Relaxed structures: GaAsSiSe

In GaAsSiSe, every Se atom was replaced by S or Te. Each began in the structure of GaAsSiSe, and the atoms and the lattice relaxed within its symmetry.

GaAsSiSe (P3m1), relaxed in rev-vdW-DF2 (Quantum ESPRESSO):
{"group": "P3m1", "cell": {"a": 3.756, "c": 7.855}, "sites": [["As", "1b", "1/3", "2/3", 0.4284], ["Ga", "1a", 0, 0, 0.9851], ["Se", "1c", "2/3", "1/3", 0.8346], ["Si", "1a", 0, 0, 0.2901]]}

GaAsSiSe (P3m1), relaxed in LDA (GPAW):
{"group": "P3m1", "cell": {"a": 3.7, "c": 7.659}, "sites": [["As", "1b", "1/3", "2/3", 0.4329], ["Ga", "1a", 0, 0, 0.9825], ["Se", "1c", "2/3", "1/3", 0.8296], ["Si", "1a", 0, 0, 0.2931]]}

GaAsSiSe (P3m1), relaxed in r2SCAN+rVV10 (VASP):
{"group": "P3m1", "cell": {"a": 3.721, "c": 7.962}, "sites": [["As", "1b", "1/3", "2/3", 0.4209], ["Ga", "1a", 0, 0, 0.9882], ["Se", "1c", "2/3", "1/3", 0.8418], ["Si", "1a", 0, 0, 0.2872]]}

GaAsSiSe (P3m1), relaxed in HSE06+D3(BJ) (VASP):
{"group": "P3m1", "cell": {"a": 3.687, "c": 7.643}, "sites": [["As", "1b", "1/3", "2/3", 0.4312], ["Ga", "1a", 0, 0, 0.9829], ["Se", "1c", "2/3", "1/3", 0.831], ["Si", "1a", 0, 0, 0.2929]]}

GaAsSiS (P3m1), relaxed in rev-vdW-DF2 (Quantum ESPRESSO):
{"group": "P3m1", "cell": {"a": 3.678, "c": 7.709}, "sites": [["As", "1b", "1/3", "2/3", 0.4322], ["Ga", "1a", 0, 0, 0.977], ["S", "1c", "2/3", "1/3", 0.8408], ["Si", "1a", 0, 0, 0.2882]]}

GaAsSiS (P3m1), relaxed in LDA (GPAW):
{"group": "P3m1", "cell": {"a": 3.626, "c": 7.548}, "sites": [["As", "1b", "1/3", "2/3", 0.4359], ["Ga", "1a", 0, 0, 0.9752], ["S", "1c", "2/3", "1/3", 0.8363], ["Si", "1a", 0, 0, 0.2908]]}

GaAsSiS (P3m1), relaxed in r2SCAN+rVV10 (VASP):
{"group": "P3m1", "cell": {"a": 3.645, "c": 7.811}, "sites": [["As", "1b", "1/3", "2/3", 0.4248], ["Ga", "1a", 0, 0, 0.98], ["S", "1c", "2/3", "1/3", 0.8479], ["Si", "1a", 0, 0, 0.2854]]}

GaAsSiS (P3m1), relaxed in HSE06+D3(BJ) (VASP):
{"group": "P3m1", "cell": {"a": 3.612, "c": 7.526}, "sites": [["As", "1b", "1/3", "2/3", 0.4344], ["Ga", "1a", 0, 0, 0.975], ["S", "1c", "2/3", "1/3", 0.8383], ["Si", "1a", 0, 0, 0.2904]]}

GaAsSiTe (P3m1), relaxed in rev-vdW-DF2 (Quantum ESPRESSO) (doubtful: two programs disagree under rev-vdW-DF2):
{"group": "P3m1", "cell": {"a": 3.912, "c": 7.934}, "sites": [["As", "1b", "1/3", "2/3", 0.4261], ["Ga", "1a", 0, 0, 0.9937], ["Si", "1a", 0, 0, 0.2951], ["Te", "1c", "2/3", "1/3", 0.8233]]}

GaAsSiTe (P3m1), relaxed in LDA (GPAW):
{"group": "P3m1", "cell": {"a": 3.858, "c": 7.633}, "sites": [["As", "1b", "1/3", "2/3", 0.433], ["Ga", "1a", 0, 0, 0.9892], ["Si", "1a", 0, 0, 0.3001], ["Te", "1c", "2/3", "1/3", 0.8158]]}

GaAsSiTe (P3m1), relaxed in r2SCAN+rVV10 (VASP):
{"group": "P3m1", "cell": {"a": 3.867, "c": 8.138}, "sites": [["As", "1b", "1/3", "2/3", 0.4159], ["Ga", "1a", 0, 0, 0.9984], ["Si", "1a", 0, 0, 0.2901], ["Te", "1c", "2/3", "1/3", 0.8337]]}

GaAsSiTe (P3m1), relaxed in HSE06+D3(BJ) (VASP):
{"group": "P3m1", "cell": {"a": 3.824, "c": 7.772}, "sites": [["As", "1b", "1/3", "2/3", 0.4272], ["Ga", "1a", 0, 0, 0.9933], ["Si", "1a", 0, 0, 0.2968], ["Te", "1c", "2/3", "1/3", 0.8208]]}

GaAsSiTe (P3m1), held on the lattice of GaAsSiSe, relaxed in r2SCAN+D3(BJ) (VASP):
{"group": "P3m1", "cell": {"a": 3.715, "c": 7.923}, "sites": [["As", "1b", "1/3", "2/3", 0.4261], ["Ga", "1a", 0, 0, 0.9972], ["Si", "1a", 0, 0, 0.2936], ["Te", "1c", "2/3", "1/3", 0.8212]]}

GaAsSiTe (P3m1), held on the lattice of GaAsSiSe, relaxed in rev-vdW-DF2 (Quantum ESPRESSO):
{"group": "P3m1", "cell": {"a": 3.756, "c": 7.855}, "sites": [["As", "1b", "1/3", "2/3", 0.433], ["Ga", "1a", 0, 0, 0.9946], ["Si", "1a", 0, 0, 0.296], ["Te", "1c", "2/3", "1/3", 0.8145]]}

GaAsSiTe (P3m1), held on the lattice of GaAsSiSe, relaxed in LDA (GPAW):
{"group": "P3m1", "cell": {"a": 3.699, "c": 7.665}, "sites": [["As", "1b", "1/3", "2/3", 0.4384], ["Ga", "1a", 0, 0, 0.9914], ["Si", "1a", 0, 0, 0.2996], ["Te", "1c", "2/3", "1/3", 0.8087]]}

GaAsSiTe (P3m1), held on the lattice of GaAsSiSe, relaxed in r2SCAN+rVV10 (VASP):
{"group": "P3m1", "cell": {"a": 3.721, "c": 7.963}, "sites": [["As", "1b", "1/3", "2/3", 0.4254], ["Ga", "1a", 0, 0, 0.9977], ["Si", "1a", 0, 0, 0.293], ["Te", "1c", "2/3", "1/3", 0.822]]}

GaAsSiTe (P3m1), held on the lattice of GaAsSiSe, relaxed in HSE06+D3(BJ) (VASP):
{"group": "P3m1", "cell": {"a": 3.687, "c": 7.644}, "sites": [["As", "1b", "1/3", "2/3", 0.4358], ["Ga", "1a", 0, 0, 0.993], ["Si", "1a", 0, 0, 0.2993], ["Te", "1c", "2/3", "1/3", 0.81]]}
